Relaxed structures: Sc3NiAu2

In Sc3NiAu2, one Au atom in 8 was replaced by Cu, Cd or Pt. All runs used one cell of 24 atoms, in which the atoms and the lattice relaxed.

Sc3NiAu2 (P4/mmm), relaxed in r2SCAN+SOC:
{"group": "P4/mmm", "cell": {"a": 3.275, "c": 10.075}, "sites": [["Au", "2h", 0.5, 0.5, 0.1761], ["Ni", "1d", 0.5, 0.5, 0.5], ["Sc", "1a", 0, 0, 0], ["Sc", "2g", 0, 0, 0.3499]]}

Cu substituting for Au in Sc3NiAu2 (P4/mmm), 1 in 8, relaxed in r2SCAN:
{"group": "I4mm", "cell": {"a": 6.548, "c": 20.053}, "sites": [["Au", "2a", 0, 0, 0.1692], ["Au", "2a", 0, 0, 0.6614], ["Au", "2a", 0, 0, 0.8401], ["Au", "4b", 0, 0.5, 0.1604], ["Au", "4b", 0, 0.5, 0.338], ["Cu", "2a", 0, 0, 0.3352], ["Ni", "2a", 0, 0, 0.5003], ["Ni", "2a", 0, 0, 0.9965], ["Ni", "4b", 0, 0.5, 0.0006], ["Sc", "8c", 0.246, 0.246, 0.4239], ["Sc", "8c", 0.2483, 0.2483, 0.0748], ["Sc", "8c", 0.2498, 0.2498, 0.2512]]}

Cu substituting for Au in Sc3NiAu2 (P4/mmm), 1 in 8, relaxed in PBEsol:
{"group": "I4mm", "cell": {"a": 6.487, "c": 19.955}, "sites": [["Au", "2a", 0, 0, 0.1689], ["Au", "2a", 0, 0, 0.6612], ["Au", "2a", 0, 0, 0.8401], ["Au", "4b", 0, 0.5, 0.1613], ["Au", "4b", 0, 0.5, 0.3376], ["Cu", "2a", 0, 0, 0.3343], ["Ni", "2a", 0, 0, 0.5012], ["Ni", "2a", 0, 0, 0.9959], ["Ni", "4b", 0, 0.5, 0.0004], ["Sc", "8c", 0.2458, 0.2458, 0.4241], ["Sc", "8c", 0.2481, 0.2481, 0.0747], ["Sc", "8c", 0.2499, 0.2499, 0.2512]]}

Cu substituting for Au in Sc3NiAu2 (P4/mmm), 1 in 8, relaxed in r2SCAN+SOC:
{"group": "I4mm", "cell": {"a": 6.539, "c": 20.026}, "sites": [["Au", "2a", 0, 0, 0.1724], ["Au", "2a", 0, 0, 0.6597], ["Au", "2a", 0, 0, 0.8418], ["Au", "4b", 0, 0.5, 0.1599], ["Au", "4b", 0, 0.5, 0.3381], ["Cu", "2a", 0, 0, 0.3322], ["Ni", "2a", 0, 0, 0.5023], ["Ni", "2a", 0, 0, 0.9944], ["Ni", "4b", 0, 0.5, 0.0007], ["Sc", "8c", 0.2451, 0.2451, 0.4238], ["Sc", "8c", 0.2471, 0.2471, 0.075], ["Sc", "8c", 0.2485, 0.2485, 0.7512]]}

Cu substituting for Au in Sc3NiAu2 (P4/mmm), 1 in 8, relaxed in HSE06:
{"group": "I4mm", "cell": {"a": 6.571, "c": 20.095}, "sites": [["Au", "2a", 0, 0, 0.1615], ["Au", "2a", 0, 0, 0.339], ["Au", "2a", 0, 0, 0.6696], ["Au", "4b", 0, 0.5, 0.1601], ["Au", "4b", 0, 0.5, 0.3384], ["Cu", "2a", 0, 0, 0.8342], ["Ni", "2a", 0, 0, 0.0011], ["Ni", "2a", 0, 0, 0.4969], ["Ni", "4b", 0, 0.5, 0.0007], ["Sc", "8c", 0.2466, 0.2466, 0.9241], ["Sc", "8c", 0.2485, 0.2485, 0.5748], ["Sc", "8c", 0.2498, 0.2498, 0.7509]]}

Cd substituting for Au in Sc3NiAu2 (P4/mmm), 1 in 8, relaxed in r2SCAN:
{"group": "I4mm", "cell": {"a": 6.57, "c": 20.306}, "sites": [["Au", "2a", 0, 0, 0.1728], ["Au", "2a", 0, 0, 0.6563], ["Au", "2a", 0, 0, 0.8408], ["Au", "4b", 0, 0.5, 0.1597], ["Au", "4b", 0, 0.5, 0.3372], ["Cd", "2a", 0, 0, 0.3359], ["Ni", "2a", 0, 0, 0.5003], ["Ni", "2a", 0, 0, 0.9959], ["Ni", "4b", 0, 0.5, 0.0023], ["Sc", "8c", 0.2432, 0.2432, 0.7483], ["Sc", "8c", 0.2468, 0.2468, 0.0751], ["Sc", "8c", 0.2486, 0.2486, 0.9265]]}

Cd substituting for Au in Sc3NiAu2 (P4/mmm), 1 in 8, relaxed in PBEsol:
{"group": "I4mm", "cell": {"a": 6.503, "c": 20.223}, "sites": [["Au", "2a", 0, 0, 0.1726], ["Au", "2a", 0, 0, 0.6559], ["Au", "2a", 0, 0, 0.8412], ["Au", "4b", 0, 0.5, 0.1605], ["Au", "4b", 0, 0.5, 0.3368], ["Cd", "2a", 0, 0, 0.3351], ["Ni", "2a", 0, 0, 0.5016], ["Ni", "2a", 0, 0, 0.9953], ["Ni", "4b", 0, 0.5, 0.0022], ["Sc", "8c", 0.2428, 0.2428, 0.7483], ["Sc", "8c", 0.2464, 0.2464, 0.075], ["Sc", "8c", 0.2492, 0.2492, 0.9266]]}

Cd substituting for Au in Sc3NiAu2 (P4/mmm), 1 in 8, relaxed in r2SCAN+SOC:
{"group": "I4mm", "cell": {"a": 6.558, "c": 20.286}, "sites": [["Au", "2a", 0, 0, 0.1751], ["Au", "2a", 0, 0, 0.655], ["Au", "2a", 0, 0, 0.8423], ["Au", "4b", 0, 0.5, 0.1594], ["Au", "4b", 0, 0.5, 0.3368], ["Cd", "2a", 0, 0, 0.3349], ["Ni", "2a", 0, 0, 0.5016], ["Ni", "2a", 0, 0, 0.9941], ["Ni", "4b", 0, 0.5, 0.0025], ["Sc", "8c", 0.2421, 0.2421, 0.7483], ["Sc", "8c", 0.2459, 0.2459, 0.0753], ["Sc", "8c", 0.2492, 0.2492, 0.9262]]}

Cd substituting for Au in Sc3NiAu2 (P4/mmm), 1 in 8, relaxed in HSE06:
{"group": "I4mm", "cell": {"a": 6.589, "c": 20.352}, "sites": [["Au", "2a", 0, 0, 0.1721], ["Au", "2a", 0, 0, 0.6579], ["Au", "2a", 0, 0, 0.8398], ["Au", "4b", 0, 0.5, 0.1596], ["Au", "4b", 0, 0.5, 0.3371], ["Cd", "2a", 0, 0, 0.3363], ["Ni", "2a", 0, 0, 0.4991], ["Ni", "2a", 0, 0, 0.9956], ["Ni", "4b", 0, 0.5, 0.0031], ["Sc", "8c", 0.2442, 0.2442, 0.7483], ["Sc", "8c", 0.2476, 0.2476, 0.0751], ["Sc", "8c", 0.2479, 0.2479, 0.9265]]}

Pt substituting for Au in Sc3NiAu2 (P4/mmm), 1 in 8, relaxed in r2SCAN:
{"group": "I4mm", "cell": {"a": 6.566, "c": 20.014}, "sites": [["Au", "2a", 0, 0, 0.162], ["Au", "2a", 0, 0, 0.339], ["Au", "2a", 0, 0, 0.6619], ["Au", "4b", 0, 0.5, 0.1627], ["Au", "4b", 0, 0.5, 0.3407], ["Ni", "2a", 0, 0, 0.0015], ["Ni", "2a", 0, 0, 0.4977], ["Ni", "4b", 0, 0.5, 0.4992], ["Pt", "2a", 0, 0, 0.8303], ["Sc", "8c", 0.2461, 0.2461, 0.9238], ["Sc", "8c", 0.248, 0.248, 0.7518], ["Sc", "8c", 0.2495, 0.2495, 0.575]]}

Pt substituting for Au in Sc3NiAu2 (P4/mmm), 1 in 8, relaxed in PBEsol:
{"group": "I4mm", "cell": {"a": 6.506, "c": 19.901}, "sites": [["Au", "2a", 0, 0, 0.1632], ["Au", "2a", 0, 0, 0.6617], ["Au", "2a", 0, 0, 0.8397], ["Au", "4b", 0, 0.5, 0.1629], ["Au", "4b", 0, 0.5, 0.3401], ["Ni", "2a", 0, 0, 0.5026], ["Ni", "2a", 0, 0, 0.9968], ["Ni", "4b", 0, 0.5, 0.4991], ["Pt", "2a", 0, 0, 0.3294], ["Sc", "8c", 0.2456, 0.2456, 0.424], ["Sc", "8c", 0.2488, 0.2488, 0.2517], ["Sc", "8c", 0.249, 0.249, 0.0749]]}

Pt substituting for Au in Sc3NiAu2 (P4/mmm), 1 in 8, relaxed in r2SCAN+SOC:
{"group": "I4mm", "cell": {"a": 6.554, "c": 20.0}, "sites": [["Au", "2a", 0, 0, 0.164], ["Au", "2a", 0, 0, 0.6607], ["Au", "2a", 0, 0, 0.84], ["Au", "4b", 0, 0.5, 0.1621], ["Au", "4b", 0, 0.5, 0.3413], ["Ni", "2a", 0, 0, 0.5033], ["Ni", "2a", 0, 0, 0.9963], ["Ni", "4b", 0, 0.5, 0.4993], ["Pt", "2a", 0, 0, 0.3278], ["Sc", "8c", 0.2454, 0.2454, 0.4238], ["Sc", "8c", 0.2486, 0.2486, 0.0752], ["Sc", "8c", 0.2494, 0.2494, 0.2517]]}

Pt substituting for Au in Sc3NiAu2 (P4/mmm), 1 in 8, relaxed in HSE06:
{"group": "I4mm", "cell": {"a": 6.583, "c": 20.049}, "sites": [["Au", "2a", 0, 0, 0.1622], ["Au", "2a", 0, 0, 0.6639], ["Au", "2a", 0, 0, 0.8379], ["Au", "4b", 0, 0.5, 0.162], ["Au", "4b", 0, 0.5, 0.3404], ["Ni", "2a", 0, 0, 0.5003], ["Ni", "2a", 0, 0, 0.9984], ["Ni", "4b", 0, 0.5, 0.4992], ["Pt", "2a", 0, 0, 0.3317], ["Sc", "8c", 0.2464, 0.2464, 0.4237], ["Sc", "8c", 0.2472, 0.2472, 0.2519], ["Sc", "8c", 0.25, 0.25, 0.575]]}
